Relaxed structures: PbO

Shear strain was applied to PbO between [100] and [001]. The strain is the decrease of the right angle between them, in hundredths of a radian. Only the atoms relaxed in the strained cells.

PbO (P4/nmm), relaxed in optB86b-vdW (VASP):
{"group": "P4/nmm", "origin": 2, "cell": {"a": 4.026, "c": 4.947}, "sites": [["O", "2a", 0.25, 0.75, 0], ["Pb", "2c", 0.25, 0.25, 0.7606]]}

PbO (P4/nmm), relaxed in vdW-DF-cx (SIESTA):
{"group": "P4/nmm", "origin": 2, "cell": {"a": 4.078, "c": 4.911}, "sites": [["O", "2a", 0.25, 0.75, 0], ["Pb", "2c", 0.25, 0.25, 0.7578]]}

PbO (P4/nmm), +2.25% shear strain between [100] and [001], relaxed in r2SCAN+rVV10 (our DFT code):
{"group": "P2_1/m", "cell": {"a": 3.979, "b": 3.979, "c": 5.011, "beta": 91.29}, "sites": [["O", "2e", 0.2491, 0.25, 0], ["Pb", "2e", 0.2449, 0.75, 0.7637]]}

PbO (P4/nmm), +2.25% shear strain between [100] and [001], relaxed in rVV10 (our DFT code):
{"group": "P2_1/m", "cell": {"a": 4.081, "b": 4.081, "c": 4.992, "beta": 91.29}, "sites": [["O", "2e", 0.2492, 0.25, 0], ["Pb", "2e", 0.245, 0.75, 0.7608]]}

PbO (P4/nmm), +2.25% shear strain between [100] and [001], relaxed in optB86b-vdW (VASP):
{"group": "P2_1/m", "cell": {"a": 4.026, "b": 4.026, "c": 4.947, "beta": 91.29}, "sites": [["O", "2e", 0.2491, 0.25, 0], ["Pb", "2e", 0.245, 0.75, 0.7606]]}

PbO (P4/nmm), +2.25% shear strain between [100] and [001], relaxed in vdW-DF-cx (SIESTA):
{"group": "P2_1/m", "cell": {"a": 4.078, "b": 4.078, "c": 4.909, "beta": 91.29}, "sites": [["O", "2e", 0.2492, 0.25, 0], ["Pb", "2e", 0.2449, 0.75, 0.7577]]}

PbO (P4/nmm), +4.5% shear strain between [100] and [001], relaxed in r2SCAN+rVV10 (our DFT code):
{"group": "P2_1/m", "cell": {"a": 3.98, "b": 3.979, "c": 5.012, "beta": 92.58}, "sites": [["O", "2e", 0.2482, 0.25, 0.0001], ["Pb", "2e", 0.2399, 0.75, 0.7637]]}

PbO (P4/nmm), +4.5% shear strain between [100] and [001], relaxed in rVV10 (our DFT code):
{"group": "P2_1/m", "cell": {"a": 4.082, "b": 4.081, "c": 4.993, "beta": 92.58}, "sites": [["O", "2e", 0.2484, 0.25, 0.0001], ["Pb", "2e", 0.24, 0.75, 0.7608]]}

PbO (P4/nmm), +4.5% shear strain between [100] and [001], relaxed in optB86b-vdW (VASP):
{"group": "P2_1/m", "cell": {"a": 4.027, "b": 4.026, "c": 4.948, "beta": 92.58}, "sites": [["O", "2e", 0.2482, 0.25, 0.0001], ["Pb", "2e", 0.24, 0.75, 0.7606]]}

PbO (P4/nmm), +4.5% shear strain between [100] and [001], relaxed in vdW-DF-cx (SIESTA):
{"group": "P2_1/m", "cell": {"a": 4.079, "b": 4.078, "c": 4.909, "beta": 92.58}, "sites": [["O", "2e", 0.2483, 0.25, 0.0001], ["Pb", "2e", 0.24, 0.75, 0.7577]]}

PbO (P4/nmm), +6.75% shear strain between [100] and [001], relaxed in r2SCAN+rVV10 (our DFT code):
{"group": "P2_1/m", "cell": {"a": 3.981, "b": 3.979, "c": 5.013, "beta": 93.87}, "sites": [["O", "2e", 0.2474, 0.25, 0.0002], ["Pb", "2e", 0.2348, 0.75, 0.7637]]}

PbO (P4/nmm), +6.75% shear strain between [100] and [001], relaxed in rVV10 (our DFT code):
{"group": "P2_1/m", "cell": {"a": 4.083, "b": 4.081, "c": 4.994, "beta": 93.87}, "sites": [["O", "2e", 0.2476, 0.25, 0.0002], ["Pb", "2e", 0.235, 0.75, 0.7609]]}

PbO (P4/nmm), +6.75% shear strain between [100] and [001], relaxed in optB86b-vdW (VASP):
{"group": "P2_1/m", "cell": {"a": 4.028, "b": 4.026, "c": 4.949, "beta": 93.87}, "sites": [["O", "2e", 0.2473, 0.25, 0.0002], ["Pb", "2e", 0.235, 0.75, 0.7607]]}

PbO (P4/nmm), +6.75% shear strain between [100] and [001], relaxed in vdW-DF-cx (SIESTA):
{"group": "P2_1/m", "cell": {"a": 4.08, "b": 4.078, "c": 4.911, "beta": 93.87}, "sites": [["O", "2e", 0.2474, 0.25, 0.0003], ["Pb", "2e", 0.2351, 0.75, 0.7577]]}
